Crystal record: Ag2SnSiTe4 (P1)

This crystal was modelled from Ag2SnSiTe4 (Fmm2) by rearranging the Si and Ag atoms into a pattern of space group P1.

We optimised the atoms and lattice with plane-wave PBEsol in our DFT code. We then ran the hybrid HSE06 (our DFT code) and r2SCAN (VASP) on the result.

Computing times, on virtual CPUs of a shared AMD EPYC server
Method | k-points | One run
PBEsol (our DFT code) | 4×4×4 | 1.8 min on 2 CPUs
r2SCAN (VASP) | 4×4×4 | not given
HSE06 (our DFT code) | 4×4×4 | 3.1 min on 8 CPUs
One run is the wall time to compute the 16-atom cell from scratch, at fixed geometry with those k-points, plus any analysis of its bands, orbitals and charges, which differs between methods.

An atom moved by 1.3 Å as the cell relaxed, so its bonds may not be those that it was built with. The cell's proportions changed by 37% as it relaxed. Spin-orbit coupling is left out of the properties listed below, though the crystal holds Te. In PBEsol another ordering, of space group Fmm2, lies 40 meV/atom lower.

The crystal is triclinic (P1). Its primitive cell in extended XYZ format, in Å:
16
Lattice="-0.0721 -4.8401 -4.8703 0.1758 -4.9736 4.9674 -9.9038 0.0831 -0.2234" pbc="T T T"
Si -4.972 -4.542 2.09
Si -7.219 -2.196 -0.413
Ag -9.549 -4.645 -2.699
Ag -2.572 -7.482 -0.033
Ag -8.022 -8.461 -0.092
Ag -3.329 -2.032 -0.04
Sn -4.313 -5.068 -1.809
Sn -9.739 -4.573 1.895
Te -5.201 -7.75 -0.924
Te -9.538 -2.244 -1.32
Te -5.217 -2.039 -2.059
Te -0.031 -7.157 -1.053
Te -2.159 -4.846 -3.66
Te -6.976 -4.612 0.478
Te -6.973 -5.323 -3.522
Te -2.774 -4.642 0.843

Si has 4 Te at 2.48 to 2.60 Å.

Property | Method and value
Band gap (eV) | PBEsol gives 0.06, HSE06 gives 0.39, r2SCAN gives 0.19
Formation energy (eV/atom) | PBEsol gives 0.003
Volume per atom (Å³) | PBEsol gives 29.86
Harmonic-mean electron mass (m_e) | HSE06 gives 0.311

The machine-learned potential PET-MAD-S 1.6 has no result, as it relaxes the crystal to another structure.